Crystal record: CuCrSO5 (C2/m)

The starting structure is that of Cu2SO5 (C2/m), with the Cu on one of its sites replaced by Cr.

VASP relaxed the atoms and the lattice in PBE+U, with PBE PAW potentials (O, S, Cr_pv, Cu), a 520 eV cutoff, Gaussian smearing of 0.05 eV, U = 3.7 eV on Cr d and 5×5×3 k-points along the computed cell's own vectors. r2SCAN was run once at that geometry, with no U, from the same starting spins. Its potential for Cr has the 3p shell in the core. The spins are collinear and spin–orbit coupling is left out, so no moment has an orbital part. An atom's moment is the part within a sphere round it, so the atoms' moments needn't add up to the cell's. In a test, such moments on V to Ni lay typically 0.2 to 0.4 μB from measured ordered moments. In a test, a search of spin orders like the one below ended with antiparallel spins for three in four known antiferromagnets, and with parallel ones for seven in eight ferromagnets.

Computing times, on virtual CPUs of a shared server
Method | k-points | Work | Runs | Total CPU time
PBE+U (VASP) | 5×5×3 | 1 cell of 16 atoms, relaxed | 20 | 3.3 h
r2SCAN (VASP) | 5×5×3 | 1 cell of 16 atoms, fixed geometry | 1 | 47 min
A total includes any relaxation, mostly from another method's geometry, and further runs for band edges, spin states, other properties or references, whose cells and meshes can differ.

The atoms moved far, or the cell changed much in shape, as it relaxed. So its bonds may not be those of the starting structure. The PBE+U formation energy is against the pure elements, each relaxed by the same method but with no U on Cr. It includes the fitted corrections of Wang et al. (2021) that the Materials Project uses: −0.687 eV for each O and −1.999 eV for each Cr. In a test on known compounds, such values lay typically 0.05 eV per atom from measured enthalpies, and over 0.18 in one case of ten. It doesn't show whether the crystal is stable against other compounds.

The crystal is monoclinic (C2/m). Its 16-atom cell in extended XYZ format, in Å:
16
Lattice="4.8875 -3.1729 0.1453 4.8875 3.1729 0.1453 -4.0216 0 6.3881" pbc="T T T"
O 0.964 1.163 5.007
O 4.789 1.163 1.672
O 4.789 -1.163 1.672
O 0.964 -1.163 5.007
O -2.666 0 6.358
O 8.419 0 0.321
O -0.697 0 3.571
O 6.45 0 3.108
O 4.194 0 3.775
O 1.56 0 2.904
S 5.065 0 2.552
S 0.688 0 4.127
Cr 0.057 0 1.507
Cr 5.696 0 5.172
Cu 2.444 -1.586 0.073
Cu 2.444 1.586 0.073

Spin moments in μB, in the same order of atoms:
PBE+U: −0.01 −0.01 −0.01 −0.01 −0.06 −0.06 −0.01 −0.01 −0.01 −0.01 0.01 0.01 3.02 3.02 −0.04 −0.04
r2SCAN: 0.00 0.00 0.00 0.00 −0.04 −0.04 0.00 0.00 0.00 0.00 0.01 0.01 2.95 2.95 −0.02 −0.02

Net spin moment of the 16-atom cell: PBE+U gives 6.00 μB, r2SCAN gives 6.00 μB
Formation energy: PBE+U gives −1.710 eV/atom
Volume: PBE+U gives 12.61 Å³ per atom

In PBE+U the state given has parallel spins, and a gap at the computed k-points. Its spins started with sizes of 4 μB on Cr and 1 μB on Cu. The crystal was first relaxed from a start with parallel spins, and one other pattern of signs was then tried at that geometry. The first state is the one given. The other had antiparallel spins that cancel, and lay 4 meV per atom of Cr above it. So small a difference leaves the true order open. The relaxation kept the symmetry of the atoms and their starting spins. Any distortions of under 0.02 Å were then averaged out.